Computed properties of InGa4ScN6 (P3m1)

This crystal was derived from InGa4AlN6 (P3m1; itself made from GaN by substitution) by replacing Al by Sc.

PBEsol: plane-wave DFT (Quantum ESPRESSO), gave the structure
MACE-MPA-0: machine-learned potential, relaxed for itself

Computing times, on virtual CPUs of a shared server
Method | k-points | One run
PBEsol (Quantum ESPRESSO) | 9×9×2 | 3 min on 8 CPUs
MACE-MPA-0 | n/a | under 1 s on 1 CPU
One run is the wall time to compute the 12-atom cell from scratch, at fixed geometry with those k-points, plus any analysis of its bands, orbitals and charges, which differs between methods.

data_InGa4ScN6
_symmetry_space_group_name_H-M 'P3m1'
_symmetry_Int_Tables_number 156
_cell_length_a 3.287
_cell_length_b 3.287
_cell_length_c 16.024
_cell_angle_alpha 90
_cell_angle_beta 90
_cell_angle_gamma 120
loop_
_atom_site_label
_atom_site_fract_x
_atom_site_fract_y
_atom_site_fract_z
N1 0.3333 0.6667 0.287
N2 0 0 0.1277
N3 0.3333 0.6667 0.6333
N4 0 0 0.4448
N5 0.3333 0.6667 0.9674
N6 0 0 0.7913
Sc1 0.3333 0.6667 0.8358
Ga1 0.3333 0.6667 0.1648
Ga2 0 0 0.3242
Ga3 0 0 0.6705
Ga4 0 0 0.0056
In1 0.3333 0.6667 0.4975

Sc has 4 N at 2.03 to 2.11 Å; In has 4 N at 2.08 to 2.18 Å; Ga has 4 N at 1.93 to 1.99 Å.

Band gap (eV): PBEsol gives 1.00
Formation energy (eV/atom): PBEsol gives −0.646, MACE-MPA-0 gives −0.570
Volume per atom (Å³): PBEsol gives 12.50, MACE-MPA-0 gives 12.81
Bulk modulus (GPa): MACE-MPA-0 gives 127

In PBEsol the gap is direct; the valence edge is mainly N p; the conduction edge is mainly N s and Ga s. The tight-binding model GFN1-xTB has no result, as it relaxes the crystal to another structure.

At 0 K, MACE-MPA-0 finds no imaginary vibration in a supercell of 48 atoms.